Hexagonal Au2GaAlO4 from first principles

This crystal was derived from Cu2GaAlO4 (P-6m2; itself made from CuGaO2 by substitution) by replacing Cu by Au.

Method
Our DFT code relaxed the cell in r2SCAN, with our DFT code's soft PAW datasets, plane waves to 500 eV, Gaussian smearing of 0.02 eV. That geometry also served for the hybrid HSE06 (our DFT code).

Computing times, on virtual CPUs of a shared AMD EPYC server
Method | k-points | One run
r2SCAN (our DFT code) | 9×9×1 | 44 s on 1 CPU
TASK (VASP) | 9×9×1 | not given
r2SCAN+D4 (our DFT code) | 9×9×1 | 38 s on 1 CPU
HSE06 (our DFT code) | 5×5×1 | 74 s on 1 CPU
HISS (our DFT code) | 5×5×1 | 82 s on 1 CPU
One run is the wall time to compute the 16-atom cell from scratch, at fixed geometry with those k-points, plus any analysis of its bands, orbitals and charges, which differs between methods.

For the thermal conductivity, force constants were fitted to randomly displaced supercells, with k-meshes of their own, for the phonons' Boltzmann equation with three-phonon, four-phonon and isotope scattering. The crystal is perfect, ordered and at its 0 K volume, and conduction and scattering by electrons are left out. With r2SCAN or PBEsol, half of about 90 measured crystals came within a fifth and nine in ten within a factor of 2, not counting the softest and most anharmonic, for which no value is given. A random alloy can conduct several times less than an ordered one, and tens of times less if its masses differ widely. A learned potential lacks long-range dipole forces, and is typically 10 to 25% from DFT.

Structure
{"space_group": "P-6m2 (No. 187)", "abc_angstrom": [2.951, 2.951, 24.558], "angles": [90, 90, 120], "sites": [["O", "2h", 0.3333, 0.6667, 0.0857], ["O", "2i", 0.6667, 0.3333, 0.3326], ["O", "2i", 0.6667, 0.3333, 0.1614], ["O", "2h", 0.3333, 0.6667, 0.4146], ["Al", "2g", 0, 0, 0.1236], ["Au", "2i", 0.6667, 0.3333, 0.2471], ["Au", "1c", 0.3333, 0.6667, 0], ["Au", "1d", 0.3333, 0.6667, 0.5], ["Ga", "2g", 0, 0, 0.3736]]}

Stability
At 0 K, r2SCAN finds no imaginary vibration at the zone centre, though r2SCAN+D4 in our DFT code finds a vibration that is very soft or unstable.

Properties
Property | r2SCAN | HSE06
Band gap (eV) | 0.48 | 1.24
Formation energy (eV/atom) | −1.701 | n/a
Volume per atom (Å³) | 11.57 | n/a
Mean lattice thermal conductivity at 300 K (W/(m K)) | 23.4 | n/a

In r2SCAN the gap is indirect; the valence edge is mainly Au d and O p. The hybrid HISS in our DFT code disagrees on the band gap, giving 1.91 eV. Local-orbital PBEsol in the program CP2K disagrees on the band gap, giving 0.00 eV. mBJ in the program VASP has no result, as it failed a test of convergence.